Relaxed structures: CaZn2AlSi

The outermost plane of Ca on both faces of a (100) film of CaZn2AlSi was replaced by Li, Sr or Ba. The film has 30 atoms in its cell. They relaxed, at the in-plane lattice that an earlier step gave it.

A (100) film of CaZn2AlSi, about 12 Å thick ({100} on the underlying tetragonal axes), relaxed in PBEsol:
30
Lattice="4.1047 0 0 0 10.8726 0 0 0 23.0162" pbc="T T F"
Si 2.052 1.253 6.331
Al 0 8.102 6.396
Zn 2.052 9.7 6.426
Zn 0 2.539 6.509
Ca 2.052 5.407 6.487
Al 2.052 2.631 8.441
Zn 0 4.202 8.388
Si 0 6.612 8.438
Zn 2.052 8.129 8.452
Ca 0 10.859 8.457
Si 2.052 1.143 10.515
Zn 0 2.665 10.456
Ca 2.052 5.427 10.475
Al 0 8.129 10.509
Zn 2.052 9.632 10.514
Al 2.052 2.693 12.507
Zn 0 4.195 12.503
Si 0 6.579 12.501
Ca 0 10.863 12.542
Zn 2.052 8.101 12.561
Si 2.052 1.175 14.578
Zn 0 2.692 14.564
Ca 2.052 5.423 14.559
Al 0 8.067 14.575
Zn 2.052 9.639 14.628
Zn 2.052 7.975 16.507
Ca 0 10.843 16.529
Al 2.052 2.666 16.621
Zn 0 4.264 16.59
Si 0 6.69 16.686

A (100) film of CaZn2AlSi, about 12 Å thick ({100} on the underlying tetragonal axes), relaxed in r2SCAN:
30
Lattice="4.1047 0 0 0 10.8726 0 0 0 23.0162" pbc="T T F"
Si 2.052 1.262 6.297
Al 0 8.085 6.35
Ca 2.052 5.397 6.412
Zn 2.052 9.699 6.369
Zn 0 2.547 6.472
Al 2.052 2.626 8.413
Zn 0 4.208 8.352
Si 0 6.625 8.408
Zn 2.052 8.136 8.418
Ca 0 10.847 8.423
Zn 0 2.677 10.442
Si 2.052 1.152 10.503
Ca 2.052 5.418 10.465
Al 0 8.12 10.503
Zn 2.052 9.63 10.501
Al 2.052 2.684 12.513
Zn 0 4.194 12.515
Si 0 6.589 12.513
Zn 2.052 8.114 12.574
Ca 0 10.854 12.551
Si 2.052 1.189 14.609
Zn 0 2.7 14.599
Ca 2.052 5.411 14.593
Al 0 8.062 14.603
Zn 2.052 9.644 14.664
Zn 2.052 7.983 16.545
Zn 0 4.263 16.647
Ca 0 10.833 16.604
Al 2.052 2.649 16.666
Si 0 6.698 16.719

A (100) film of CaZn2AlSi, about 12 Å thick ({100} on the underlying tetragonal axes), with Li for the outermost Ca, relaxed in PBEsol:
30
Lattice="4.1047 0 0 0 10.8726 0 0 0 23.3562" pbc="T T F"
Si 2.052 1.229 6.491
Zn 2.052 9.71 6.58
Zn 0 2.467 6.706
Al 0 8.195 6.666
Li 2.052 5.369 7.13
Zn 0 4.199 8.549
Al 2.052 2.642 8.575
Si 0 6.586 8.586
Zn 2.052 8.117 8.631
Ca 0 0.015 8.661
Zn 0 2.682 10.637
Ca 2.052 5.42 10.643
Si 2.052 1.162 10.682
Al 0 8.122 10.663
Zn 2.052 9.642 10.685
Al 2.052 2.686 12.694
Zn 0 4.206 12.671
Si 0 6.599 12.674
Zn 2.052 8.118 12.719
Ca 0 10.857 12.714
Zn 0 2.681 14.725
Ca 2.052 5.451 14.695
Si 2.052 1.15 14.771
Al 0 8.078 14.781
Zn 2.052 9.636 14.807
Li 0 10.805 16.226
Al 2.052 2.759 16.691
Zn 2.052 7.903 16.65
Zn 0 4.274 16.776
Si 0 6.665 16.865

A (100) film of CaZn2AlSi, about 12 Å thick ({100} on the underlying tetragonal axes), with Li for the outermost Ca, relaxed in r2SCAN:
30
Lattice="4.1047 0 0 0 10.8726 0 0 0 23.3562" pbc="T T F"
Si 2.052 1.228 6.45
Zn 2.052 9.699 6.521
Al 0 8.173 6.625
Zn 0 2.467 6.663
Li 2.052 5.377 7.071
Al 2.052 2.64 8.531
Zn 0 4.204 8.511
Ca 0 0.004 8.627
Si 0 6.597 8.561
Zn 2.052 8.126 8.604
Zn 0 2.695 10.622
Ca 2.052 5.41 10.631
Si 2.052 1.176 10.667
Al 0 8.117 10.662
Zn 2.052 9.643 10.677
Al 2.052 2.681 12.694
Zn 0 4.207 12.68
Si 0 6.613 12.689
Zn 2.052 8.132 12.734
Ca 0 10.846 12.726
Ca 2.052 5.44 14.73
Si 2.052 1.161 14.795
Zn 0 2.69 14.752
Al 0 8.077 14.825
Zn 2.052 9.64 14.846
Li 0 10.813 16.285
Al 2.052 2.737 16.732
Zn 2.052 7.904 16.694
Zn 0 4.262 16.836
Si 0 6.664 16.906

A (100) film of CaZn2AlSi, about 12 Å thick ({100} on the underlying tetragonal axes), with Sr for the outermost Ca, relaxed in PBEsol:
30
Lattice="4.1047 0 0 0 10.8726 0 0 0 23.3562" pbc="T T F"
Sr 2.052 5.371 6.436
Si 2.052 1.261 6.507
Al 0 8.134 6.568
Zn 2.052 9.715 6.603
Zn 0 2.527 6.7
Al 2.052 2.628 8.63
Zn 0 4.205 8.575
Si 0 6.616 8.596
Zn 2.052 8.125 8.617
Ca 0 10.859 8.64
Zn 0 2.663 10.635
Ca 2.052 5.431 10.641
Si 2.052 1.139 10.693
Al 0 8.127 10.668
Zn 2.052 9.63 10.682
Al 2.052 2.69 12.688
Zn 0 4.193 12.674
Si 0 6.575 12.663
Zn 2.052 8.099 12.722
Ca 0 10.867 12.715
Zn 0 2.689 14.739
Ca 2.052 5.423 14.716
Al 0 8.064 14.727
Si 2.052 1.18 14.76
Zn 2.052 9.642 14.781
Zn 2.052 7.963 16.657
Al 2.052 2.698 16.788
Zn 0 4.278 16.753
Si 0 6.697 16.849
Sr 0 10.807 16.92

A (100) film of CaZn2AlSi, about 12 Å thick ({100} on the underlying tetragonal axes), with Sr for the outermost Ca, relaxed in r2SCAN:
30
Lattice="4.1047 0 0 0 10.8726 0 0 0 23.3562" pbc="T T F"
Sr 2.052 5.36 6.349
Si 2.052 1.267 6.475
Al 0 8.119 6.523
Zn 2.052 9.714 6.549
Zn 0 2.531 6.665
Zn 0 4.211 8.536
Al 2.052 2.622 8.602
Si 0 6.63 8.566
Zn 2.052 8.133 8.585
Ca 0 10.846 8.608
Zn 0 2.677 10.621
Ca 2.052 5.422 10.63
Si 2.052 1.149 10.682
Al 0 8.119 10.663
Zn 2.052 9.629 10.672
Al 2.052 2.683 12.693
Zn 0 4.193 12.685
Si 0 6.586 12.675
Zn 2.052 8.113 12.735
Ca 0 10.858 12.726
Ca 2.052 5.41 14.748
Si 2.052 1.194 14.79
Zn 0 2.697 14.772
Al 0 8.058 14.754
Zn 2.052 9.647 14.82
Zn 2.052 7.967 16.691
Al 2.052 2.683 16.833
Zn 0 4.278 16.808
Si 0 6.703 16.881
Sr 0 10.796 17.007

A (100) film of CaZn2AlSi, about 12 Å thick ({100} on the underlying tetragonal axes), with Ba for the outermost Ca, relaxed in PBEsol:
30
Lattice="4.1047 0 0 0 10.8726 0 0 0 23.3562" pbc="T T F"
Ba 2.052 5.361 6.25
Si 2.052 1.258 6.51
Al 0 8.182 6.603
Zn 2.052 9.724 6.61
Zn 0 2.495 6.735
Al 2.052 2.63 8.64
Zn 0 4.204 8.586
Si 0 6.606 8.578
Zn 2.052 8.124 8.622
Ca 0 10.861 8.663
Zn 0 2.665 10.641
Ca 2.052 5.429 10.639
Al 0 8.123 10.65
Si 2.052 1.14 10.704
Zn 2.052 9.629 10.684
Al 2.052 2.687 12.707
Zn 0 4.192 12.672
Si 0 6.576 12.652
Zn 2.052 8.101 12.715
Ca 0 10.866 12.718
Zn 0 2.688 14.734
Ca 2.052 5.425 14.693
Al 0 8.067 14.717
Si 2.052 1.169 14.779
Zn 2.052 9.64 14.771
Zn 2.052 7.931 16.621
Zn 0 4.287 16.746
Al 2.052 2.746 16.753
Si 0 6.694 16.846
Ba 0 10.797 17.106

A (100) film of CaZn2AlSi, about 12 Å thick ({100} on the underlying tetragonal axes), with Ba for the outermost Ca, relaxed in r2SCAN:
30
Lattice="4.1047 0 0 0 10.8726 0 0 0 23.3562" pbc="T T F"
Ba 2.052 5.341 6.142
Si 2.052 1.263 6.476
Al 0 8.177 6.566
Zn 2.052 9.725 6.556
Zn 0 2.494 6.705
Zn 0 4.209 8.545
Si 0 6.619 8.546
Al 2.052 2.624 8.613
Zn 2.052 8.134 8.593
Ca 0 10.848 8.635
Zn 0 2.682 10.626
Ca 2.052 5.419 10.626
Al 0 8.117 10.645
Si 2.052 1.151 10.694
Zn 2.052 9.628 10.675
Al 2.052 2.681 12.711
Zn 0 4.192 12.681
Si 0 6.587 12.662
Zn 2.052 8.118 12.73
Ca 0 10.855 12.73
Ca 2.052 5.411 14.721
Al 0 8.06 14.743
Si 2.052 1.183 14.81
Zn 0 2.698 14.763
Zn 2.052 9.645 14.811
Zn 2.052 7.93 16.651
Al 2.052 2.74 16.79
Zn 0 4.288 16.8
Si 0 6.699 16.88
Ba 0 10.777 17.214
